Relaxed structures: RhCuAl2

In RhCuAl2, every Rh atom was replaced by Co or Ag. Each began in the structure of RhCuAl2, and the atoms and the lattice relaxed within its symmetry.

AgCuAl2 (Fm-3m), unstable to distortion according to a learned potential, relaxed in WC (Quantum ESPRESSO):
{"group": "Fm-3m", "cell": {"a": 6.164}, "sites": [["Ag", "4b", 0, 0, 0.5], ["Al", "8c", 0.25, 0.25, 0.25], ["Cu", "4a", 0, 0, 0]]}

AgCuAl2 (Fm-3m), unstable to distortion according to a learned potential, relaxed in r2SCAN (our DFT code):
{"group": "Fm-3m", "cell": {"a": 6.17}, "sites": [["Ag", "4b", 0, 0, 0.5], ["Al", "8c", 0.25, 0.25, 0.25], ["Cu", "4a", 0, 0, 0]]}

AgCuAl2 (Fm-3m), unstable to distortion according to a learned potential, relaxed in PBE (CP2K):
{"group": "Fm-3m", "cell": {"a": 6.266}, "sites": [["Ag", "4b", 0, 0, 0.5], ["Al", "8c", 0.25, 0.25, 0.25], ["Cu", "4a", 0, 0, 0]]}

CoCuAl2 (Fm-3m), held on the lattice of RhCuAl2, spin-polarized, relaxed in PBEsol (our DFT code):
{"group": "Fm-3m", "cell": {"a": 5.939}, "sites": [["Al", "8c", 0.25, 0.25, 0.25], ["Co", "4b", 0, 0, 0.5], ["Cu", "4a", 0, 0, 0]]}

CoCuAl2 (Fm-3m), held on the lattice of RhCuAl2, spin-polarized, relaxed in WC (Quantum ESPRESSO):
{"group": "Fm-3m", "cell": {"a": 5.95}, "sites": [["Al", "8c", 0.25, 0.25, 0.25], ["Co", "4b", 0, 0, 0.5], ["Cu", "4a", 0, 0, 0]]}

CoCuAl2 (Fm-3m), held on the lattice of RhCuAl2, spin-polarized, relaxed in r2SCAN (our DFT code) (doubtful):
{"group": "Fm-3m", "cell": {"a": 5.948}, "sites": [["Al", "8c", 0.25, 0.25, 0.25], ["Co", "4b", 0, 0, 0.5], ["Cu", "4a", 0, 0, 0]]}
